Relaxed structures: MgZnW2O8

One point defect at a time was put into MgZnW2O8: O vacancy (site 3 of 4); W vacancy (site 2 of 2). The perfect cell has 24 atoms. Its lattice was held, and the atoms relaxed.

A neutral O vacancy (site 3 of 4) in MgZnW2O8 (P2), 24-atom cell, spin-polarized, relaxed in PBE:
23
Lattice="-4.6851 0 -4.9653 4.7903 0 -4.9675 4.7377 -5.7853 -0.0011" pbc="T T T"
O 1.276 -2.143 -9.199
O 3.643 -3.612 -8.186
Mg 2.444 -1.882 -7.492
W 4.863 -4.716 -7.433
O 1.266 -3.52 -6.802
O 1.098 -0.59 -6.549
O 3.781 -5.131 -5.897
O -1.127 -2.136 -5.755
O 3.537 -2.221 -5.69
Zn 2.363 -3.947 -5.029
Zn 7.188 -3.946 -4.969
W 0.083 -1.023 -4.97
W 4.675 -1.064 -4.905
O 1.283 -2.172 -4.209
O 5.822 -5.173 -4.125
O 1.066 -5.17 -4.028
O 3.711 -0.655 -3.355
O -0.966 -0.604 -3.426
W 4.896 -4.859 -2.41
Mg 2.311 -1.832 -2.411
O 1.312 -3.583 -1.788
O 0.984 -0.632 -1.533
O 3.733 -5.199 -0.859

A neutral W vacancy (site 2 of 2) in MgZnW2O8 (P2), 24-atom cell, spin-polarized, relaxed in PBE:
23
Lattice="-4.6851 0 -4.9653 4.7903 0 -4.9675 4.7377 -5.7853 -0.0011" pbc="T T T"
O 1.369 -2.116 -9.235
O 3.639 -3.669 -8.186
Mg 2.448 -2.024 -7.45
W 4.785 -4.834 -7.225
O 1.187 -0.514 -6.857
O 1.257 -3.669 -6.714
O 5.994 -3.575 -6.686
O 3.662 -5.048 -5.839
O -1.252 -2.289 -5.702
O 3.526 -2.116 -5.666
Zn 2.302 -3.883 -4.977
Zn 7.278 -3.883 -4.958
W 4.79 -1.018 -4.968
O 1.357 -2.289 -4.231
O 1.018 -5.15 -4.089
O 5.918 -5.048 -4.096
O 3.762 -0.631 -3.387
O 3.587 -3.575 -3.249
O -1.081 -0.514 -3.076
W 4.796 -4.834 -2.71
Mg 2.395 -1.915 -2.484
O 1.028 -0.631 -1.581
O 3.773 -5.15 -0.878
